Relaxed structures: MgZn3O4

Biaxial strain was applied to MgZn3O4 in the (010) plane. Positive strain is tensile. Indices refer to the conventional cell of the ordered crystal (Pm). On the cubic axes of the simpler crystal in which Mg and Zn aren't told apart, (010) is of the type {110}. The atoms and the rest of the lattice relaxed, so that the only stress is the imposed one.

MgZn3O4 (Pm), -0.75% biaxial strain in the (010) plane, relaxed in r2SCAN (VASP):
{"group": "Pm", "cell": {"a": 5.531, "b": 3.252, "c": 10.62, "beta": 100.25}, "sites": [["Mg", "1b", 0.497, 0.5, 0.0002], ["Mg", "1b", 0.7496, 0.5, 0.7485], ["O", "1a", 0.0615, 0, 0.1864], ["O", "1a", 0.3161, 0, 0.9394], ["O", "1a", 0.5685, 0, 0.6888], ["O", "1a", 0.8151, 0, 0.4391], ["O", "1b", 0.0645, 0.5, 0.6893], ["O", "1b", 0.3143, 0.5, 0.4374], ["O", "1b", 0.5632, 0.5, 0.187], ["O", "1b", 0.8074, 0.5, 0.9355], ["Zn", "1a", 0.2525, 0, 0.7503], ["Zn", "1a", 0.4984, 0, 0.5006], ["Zn", "1a", 0.7475, 0, 0.251], ["Zn", "1a", 0.9958, 0, 0.9969], ["Zn", "1b", 0.0011, 0.5, 0.5009], ["Zn", "1b", 0.2474, 0.5, 0.2486]]}

MgZn3O4 (Pm), -0.75% biaxial strain in the (010) plane, relaxed in PBEsol (VASP):
{"group": "Pm", "cell": {"a": 5.522, "b": 3.261, "c": 10.619, "beta": 100.45}, "sites": [["Mg", "1b", 0.4959, 0.5, 0], ["Mg", "1b", 0.7496, 0.5, 0.7486], ["O", "1a", 0.0628, 0, 0.1873], ["O", "1a", 0.3145, 0, 0.9386], ["O", "1a", 0.5677, 0, 0.6886], ["O", "1a", 0.8151, 0, 0.4388], ["O", "1b", 0.0648, 0.5, 0.6885], ["O", "1b", 0.3149, 0.5, 0.4378], ["O", "1b", 0.5636, 0.5, 0.1877], ["O", "1b", 0.8088, 0.5, 0.9366], ["Zn", "1a", 0.2515, 0, 0.7494], ["Zn", "1a", 0.4985, 0, 0.5003], ["Zn", "1a", 0.7477, 0, 0.2505], ["Zn", "1a", 0.9962, 0, 0.9978], ["Zn", "1b", 0.0006, 0.5, 0.5001], ["Zn", "1b", 0.2482, 0.5, 0.2493]]}

MgZn3O4 (Pm), +0.75% biaxial strain in the (010) plane, relaxed in r2SCAN (VASP):
{"group": "Pm", "cell": {"a": 5.614, "b": 3.208, "c": 10.78, "beta": 100.25}, "sites": [["Mg", "1b", 0.4982, 0.5, 0.0008], ["Mg", "1b", 0.7496, 0.5, 0.7491], ["O", "1a", 0.0601, 0, 0.1857], ["O", "1a", 0.3128, 0, 0.9385], ["O", "1a", 0.5641, 0, 0.688], ["O", "1a", 0.8142, 0, 0.4382], ["O", "1b", 0.0602, 0.5, 0.6884], ["O", "1b", 0.3136, 0.5, 0.4368], ["O", "1b", 0.5615, 0.5, 0.1863], ["O", "1b", 0.8045, 0.5, 0.9348], ["Zn", "1a", 0.2527, 0, 0.7512], ["Zn", "1a", 0.5031, 0, 0.5014], ["Zn", "1a", 0.7513, 0, 0.2517], ["Zn", "1a", 0.9974, 0, 0.9977], ["Zn", "1b", 0.0056, 0.5, 0.5017], ["Zn", "1b", 0.2511, 0.5, 0.2499]]}

MgZn3O4 (Pm), +0.75% biaxial strain in the (010) plane, relaxed in PBEsol (VASP):
{"group": "Pm", "cell": {"a": 5.606, "b": 3.214, "c": 10.78, "beta": 100.45}, "sites": [["Mg", "1b", 0.4985, 0.5, 0.0005], ["Mg", "1b", 0.7516, 0.5, 0.7494], ["O", "1a", 0.0601, 0, 0.1865], ["O", "1a", 0.3124, 0, 0.9376], ["O", "1a", 0.565, 0, 0.6878], ["O", "1a", 0.8121, 0, 0.438], ["O", "1b", 0.0623, 0.5, 0.6876], ["O", "1b", 0.3118, 0.5, 0.4369], ["O", "1b", 0.5609, 0.5, 0.1869], ["O", "1b", 0.8072, 0.5, 0.9358], ["Zn", "1a", 0.254, 0, 0.7501], ["Zn", "1a", 0.5006, 0, 0.5012], ["Zn", "1a", 0.7503, 0, 0.2516], ["Zn", "1a", 0.9995, 0, 0.9988], ["Zn", "1b", 0.0029, 0.5, 0.5011], ["Zn", "1b", 0.2508, 0.5, 0.2502]]}

MgZn3O4 (Pm), +1.5% biaxial strain in the (010) plane, relaxed in r2SCAN (VASP):
{"group": "Pm", "cell": {"a": 5.656, "b": 3.188, "c": 10.861, "beta": 100.25}, "sites": [["Mg", "1b", 0.4991, 0.5, 0.0008], ["Mg", "1b", 0.7502, 0.5, 0.7496], ["O", "1a", 0.0593, 0, 0.1856], ["O", "1a", 0.3118, 0, 0.9378], ["O", "1a", 0.5629, 0, 0.6877], ["O", "1a", 0.8132, 0, 0.4376], ["O", "1b", 0.0586, 0.5, 0.6878], ["O", "1b", 0.3127, 0.5, 0.4367], ["O", "1b", 0.56, 0.5, 0.1858], ["O", "1b", 0.8041, 0.5, 0.9346], ["Zn", "1a", 0.2532, 0, 0.7512], ["Zn", "1a", 0.5047, 0, 0.5017], ["Zn", "1a", 0.7521, 0, 0.2519], ["Zn", "1a", 0.9993, 0, 0.9985], ["Zn", "1b", 0.0066, 0.5, 0.502], ["Zn", "1b", 0.2523, 0.5, 0.2507]]}

MgZn3O4 (Pm), +1.5% biaxial strain in the (010) plane, relaxed in PBEsol (VASP):
{"group": "Pm", "cell": {"a": 5.647, "b": 3.193, "c": 10.86, "beta": 100.45}, "sites": [["Mg", "1b", 0.4995, 0.5, 0.0008], ["Mg", "1b", 0.7524, 0.5, 0.7498], ["O", "1a", 0.0591, 0, 0.1862], ["O", "1a", 0.3114, 0, 0.9372], ["O", "1a", 0.5638, 0, 0.6874], ["O", "1a", 0.8108, 0, 0.4376], ["O", "1b", 0.061, 0.5, 0.6872], ["O", "1b", 0.3106, 0.5, 0.4366], ["O", "1b", 0.5598, 0.5, 0.1865], ["O", "1b", 0.8064, 0.5, 0.9356], ["Zn", "1a", 0.0009, 0, 0.9993], ["Zn", "1a", 0.2549, 0, 0.7503], ["Zn", "1a", 0.5017, 0, 0.5016], ["Zn", "1a", 0.7515, 0, 0.2519], ["Zn", "1b", 0.0039, 0.5, 0.5014], ["Zn", "1b", 0.2521, 0.5, 0.2506]]}

MgZn3O4 (Pm), +1.5% biaxial strain in the (010) plane, other dimensions held, relaxed in r2SCAN (VASP):
{"group": "Pm", "cell": {"a": 5.656, "b": 3.229, "c": 10.861, "beta": 100.25}, "sites": [["Mg", "1b", 0.4988, 0.5, 0.0007], ["Mg", "1b", 0.75, 0.5, 0.7491], ["O", "1a", 0.0598, 0, 0.1858], ["O", "1a", 0.3132, 0, 0.9382], ["O", "1a", 0.5643, 0, 0.688], ["O", "1a", 0.8136, 0, 0.4382], ["O", "1b", 0.0605, 0.5, 0.6882], ["O", "1b", 0.3131, 0.5, 0.4369], ["O", "1b", 0.5609, 0.5, 0.1863], ["O", "1b", 0.8055, 0.5, 0.9348], ["Zn", "1a", 0.2529, 0, 0.7509], ["Zn", "1a", 0.5024, 0, 0.5014], ["Zn", "1a", 0.7508, 0, 0.2518], ["Zn", "1a", 0.9985, 0, 0.9979], ["Zn", "1b", 0.0051, 0.5, 0.5017], ["Zn", "1b", 0.2506, 0.5, 0.2501]]}

MgZn3O4 (Pm), +1.5% biaxial strain in the (010) plane, other dimensions held, relaxed in PBEsol (VASP):
{"group": "Pm", "cell": {"a": 5.647, "b": 3.237, "c": 10.86, "beta": 100.45}, "sites": [["Mg", "1b", 0.4985, 0.5, 0.0005], ["Mg", "1b", 0.7515, 0.5, 0.7494], ["O", "1a", 0.0603, 0, 0.1867], ["O", "1a", 0.3123, 0, 0.9375], ["O", "1a", 0.5647, 0, 0.6877], ["O", "1a", 0.812, 0, 0.438], ["O", "1b", 0.0622, 0.5, 0.6875], ["O", "1b", 0.3119, 0.5, 0.437], ["O", "1b", 0.561, 0.5, 0.187], ["O", "1b", 0.8077, 0.5, 0.936], ["Zn", "1a", 0.2537, 0, 0.7499], ["Zn", "1a", 0.5005, 0, 0.5011], ["Zn", "1a", 0.7503, 0, 0.2515], ["Zn", "1a", 0.9998, 0, 0.999], ["Zn", "1b", 0.0028, 0.5, 0.5009], ["Zn", "1b", 0.2509, 0.5, 0.2503]]}
